Relaxed structures: CdSe

Hydrostatic pressure was applied to CdSe. The atoms and the lattice relaxed at each pressure.

CdSe (P63mc), relaxed in PBEsol+D3 (SIESTA):
{"group": "P6_3mc", "cell": {"a": 4.283, "c": 6.934}, "sites": [["Cd", "2b", "1/3", "2/3", 0.9991], ["Se", "2b", "1/3", "2/3", 0.3768]]}

CdSe (P63mc), at 2 GPa, relaxed in r2SCAN (VASP):
{"group": "P6_3mc", "cell": {"a": 4.291, "c": 7.005}, "sites": [["Cd", "2b", "1/3", "2/3", 0.0002], ["Se", "2b", "1/3", "2/3", 0.3757]]}

CdSe (P63mc), at 2 GPa, relaxed in r2SCAN+D4 (VASP):
{"group": "P6_3mc", "cell": {"a": 4.278, "c": 6.988}, "sites": [["Cd", "2b", "1/3", "2/3", 0.0002], ["Se", "2b", "1/3", "2/3", 0.3756]]}

CdSe (P63mc), at 2 GPa, relaxed in PBEsol+D3 (SIESTA):
{"group": "P6_3mc", "cell": {"a": 4.236, "c": 6.874}, "sites": [["Cd", "2b", "1/3", "2/3", 0.9993], ["Se", "2b", "1/3", "2/3", 0.3766]]}

CdSe (P63mc), at 4 GPa, relaxed in r2SCAN (VASP):
{"group": "P6_3mc", "cell": {"a": 4.246, "c": 6.939}, "sites": [["Cd", "2b", "1/3", "2/3", 0.0003], ["Se", "2b", "1/3", "2/3", 0.3755]]}

CdSe (P63mc), at 4 GPa, relaxed in r2SCAN+D4 (VASP):
{"group": "P6_3mc", "cell": {"a": 4.233, "c": 6.924}, "sites": [["Cd", "2b", "1/3", "2/3", 0.0005], ["Se", "2b", "1/3", "2/3", 0.3754]]}

CdSe (P63mc), at 4 GPa, relaxed in PBEsol+D3 (SIESTA):
{"group": "P6_3mc", "cell": {"a": 4.198, "c": 6.811}, "sites": [["Cd", "2b", "1/3", "2/3", 0.9993], ["Se", "2b", "1/3", "2/3", 0.3765]]}

CdSe (P63mc), at 6 GPa, relaxed in r2SCAN (VASP):
{"group": "P6_3mc", "cell": {"a": 4.205, "c": 6.883}, "sites": [["Cd", "2b", "1/3", "2/3", 0.0006], ["Se", "2b", "1/3", "2/3", 0.3753]]}

CdSe (P63mc), at 6 GPa, relaxed in PBEsol (VASP):
{"group": "P6_3mc", "cell": {"a": 4.173, "c": 6.832}, "sites": [["Cd", "2b", "1/3", "2/3", 0.0006], ["Se", "2b", "1/3", "2/3", 0.3752]]}

CdSe (P63mc), at 6 GPa, relaxed in r2SCAN+D4 (VASP):
{"group": "P6_3mc", "cell": {"a": 4.194, "c": 6.869}, "sites": [["Cd", "2b", "1/3", "2/3", 0.0007], ["Se", "2b", "1/3", "2/3", 0.3752]]}

CdSe (P63mc), at 6 GPa, relaxed in PBEsol+D3 (SIESTA):
{"group": "P6_3mc", "cell": {"a": 4.164, "c": 6.764}, "sites": [["Cd", "2b", "1/3", "2/3", 0.9995], ["Se", "2b", "1/3", "2/3", 0.3764]]}

CdSe (P63mc), at 8 GPa, relaxed in r2SCAN (VASP):
{"group": "P6_3mc", "cell": {"a": 4.169, "c": 6.835}, "sites": [["Cd", "2b", "1/3", "2/3", 0.0009], ["Se", "2b", "1/3", "2/3", 0.375]]}

CdSe (P63mc), at 8 GPa, relaxed in PBEsol (VASP):
{"group": "P6_3mc", "cell": {"a": 4.137, "c": 6.786}, "sites": [["Cd", "2b", "1/3", "2/3", 0.0009], ["Se", "2b", "1/3", "2/3", 0.3749]]}

CdSe (P63mc), at 8 GPa, relaxed in LDA (Quantum ESPRESSO):
{"group": "P6_3mc", "cell": {"a": 4.09, "c": 6.723}, "sites": [["Cd", "2b", "1/3", "2/3", 0.0012], ["Se", "2b", "1/3", "2/3", 0.3746]]}

CdSe (P63mc), at 8 GPa, relaxed in r2SCAN+D4 (VASP):
{"group": "P6_3mc", "cell": {"a": 4.158, "c": 6.822}, "sites": [["Cd", "2b", "1/3", "2/3", 0.001], ["Se", "2b", "1/3", "2/3", 0.3749]]}

CdSe (P63mc), at 8 GPa, relaxed in PBEsol+D3 (SIESTA):
{"group": "P6_3mc", "cell": {"a": 4.132, "c": 6.716}, "sites": [["Cd", "2b", "1/3", "2/3", 0.9996], ["Se", "2b", "1/3", "2/3", 0.3762]]}
